Ba2SeH2 (I4/mmm)

Ba2SeH2 was modelled from Sr2SeH2 (I4/mmm) by replacing Sr by Ba.

How was it computed?
HSE06: hybrid DFT (VASP), gave the structure
r2SCAN: meta-GGA DFT (VASP), relaxed for itself
MACE-MPA-0: machine-learned potential, relaxed for itself
r2SCAN-L: meta-GGA DFT (VASP), relaxed for itself

Computing times, on virtual CPUs of a shared Intel Xeon server
Method | k-points | One run
HSE06 (VASP) | 4×4×4 | not given
r2SCAN (VASP) | 7×7×7 | not given
r2SCAN-L (VASP) | 7×7×7 | not given
SCAN (GPAW) | 7×7×7 | 2.9 min on 4 CPUs
SCAN0 (VASP) | 4×4×4 | not given
HSE06+BSE (VASP) | 7×7×7 | not given
MACE-MPA-0 | n/a | under 1 s on 1 CPU
One run is the wall time to compute the 5-atom cell from scratch, at fixed geometry with those k-points, plus any analysis of its bands, orbitals and charges, which differs between methods. Semilocal runs correct the energies, forces and stresses of HSE06 (VASP) for a coarse k-mesh, and a single run's time leaves them out. The time of a method with +BSE in its name includes its semilocal bands and screening, but not the run whose gap it borrows.

r2SCAN-L is an orbital-free form of r2SCAN, which takes the density's Laplacian in place of the kinetic energy density. r2SCAN-L typically makes a semiconductor's gap 0.8 eV too narrow. The HSE06 k-mesh is coarse, which can put its gap about 0.05 eV off.

Where are the atoms?
The crystal is tetragonal (I4/mmm). Its primitive cell in POSCAR format:
Ba2SeH2
1.0
-4.1822 0 0
0 4.1822 0
2.0911 -2.0911 -6.9127
H Se Ba
2 1 2
Direct
0.75 0.25 0.5
0.25 0.75 0.5
0 0 0
0.6343 0.6343 0.2687
0.3657 0.3657 0.7313

Ba has 4 H at 2.63 and 4 Se at 3.49 Å.

What is known of its stability?
At 0 K, PBEsol in the program Quantum ESPRESSO finds no imaginary vibration at the zone centre.

What does the calculation predict?
Property | Method and value
Band gap (eV) | HSE06 gives 2.98, r2SCAN gives 2.48, r2SCAN-L gives 2.29
Formation energy (eV/atom) | HSE06 gives −1.227, r2SCAN gives −1.300, MACE-MPA-0 gives −1.125, r2SCAN-L gives −1.260
Volume per atom (Å³) | HSE06 gives 24.18, r2SCAN gives 24.29, MACE-MPA-0 gives 25.02, r2SCAN-L gives 24.01
Bulk modulus (GPa) | MACE-MPA-0 gives 37
Harmonic-mean electron mass (m_e) | r2SCAN gives 0.497, r2SCAN-L gives 0.518
Shear modulus (GPa) | MACE-MPA-0 gives 19
Debye temperature from elasticity (K) | MACE-MPA-0 gives 229

In HSE06 the conduction edge is mainly Ba d. SCAN0 typically makes a semiconductor's gap 0.7 eV too wide. The hybrid SCAN0 in the program VASP disagrees on the band gap, giving 3.88 eV. Excitons were added by the Bethe-Salpeter equation (HSE06+BSE, in VASP), on r2SCAN bands moved rigidly to the gap of HSE06. The equation's k-mesh and limited bands can put its refractive index 5% off, or 10% near the absorption edge. HSE06's gap is often 1 to 3 eV too narrow in a wide-gap crystal, and about 1 eV in a thin film, which puts the excitons too low by as much, and an index up to 15% too high. In HSE06+BSE, the mean refractive index at 589 nm is 2.49.